Monoclinic TaW2Ti6 from first principles

This crystal was derived from TaW2Mo6 (C2/m) by replacing Mo by Ti.

How was it computed?
We optimised the atoms and lattice with plane-wave r2SCAN in our DFT code, keeping the symmetry. For comparison we relaxed it with the hybrid HSE06 (our DFT code), PBEsol (our DFT code) and the machine-learned potential PET-OMAD-S.

Computing times, on virtual CPUs of a shared AMD EPYC server
Method | k-points | One run
r2SCAN (our DFT code) | 8×8×7 | 2.6 min on 1 CPU
r2SCAN (VASP) | 8×8×7 | not given
PBEsol (our DFT code) | 8×8×7 | 1.7 min on 1 CPU
HSE06 (our DFT code) | 8×8×7 | 1.8 min on 16 CPUs
PET-OMAD-S | n/a | under 1 s on 1 CPU
One run is the wall time to compute the 9-atom cell from scratch, at fixed geometry with those k-points, plus any analysis of its bands, orbitals and charges, which differs between methods.

HSE06 tends to make a metal's bands too wide and its moments too large, so a GGA is often nearer to measurement. The density of states is a broadened average over interpolated bands, and can be 20% or more from the value at the Fermi level itself.

Where are the atoms?
The crystal is monoclinic, C2/m (No. 12), with a = 13.336 Å, b = 4.531 Å, c = 5.370 Å, β = 111.3°. Its sites are Ti 4i (0.2110, 0, 0.070), 4i (0.3308, 0, 0.658), 4i (0.4365, 0, 0.228); Ta 2a (0, 0, 0); W 4i (0.1041, 0, 0.540).

What does the calculation predict?
Formation energy (eV/atom): r2SCAN gives 0.031, HSE06 gives 0.063, PBEsol gives 0.014, PET-OMAD-S gives 0.024
Volume per atom (Å³): r2SCAN gives 16.79, HSE06 gives 16.86, PBEsol gives 16.30, PET-OMAD-S gives 16.29
Bulk modulus (GPa): PET-OMAD-S gives 132
Density of states within 0.4 eV of E_F (states/eV per atom): r2SCAN gives 1.33, HSE06 gives 0.89, PBEsol gives 1.44

It has no band gap in r2SCAN, and the states at the Fermi level are mainly Ti d. It has none in HSE06 either.

What is known of its stability?
At 0 K, PET-OMAD-S finds no imaginary vibration in a supercell of 72 atoms. In r2SCAN it is unstable against its elements.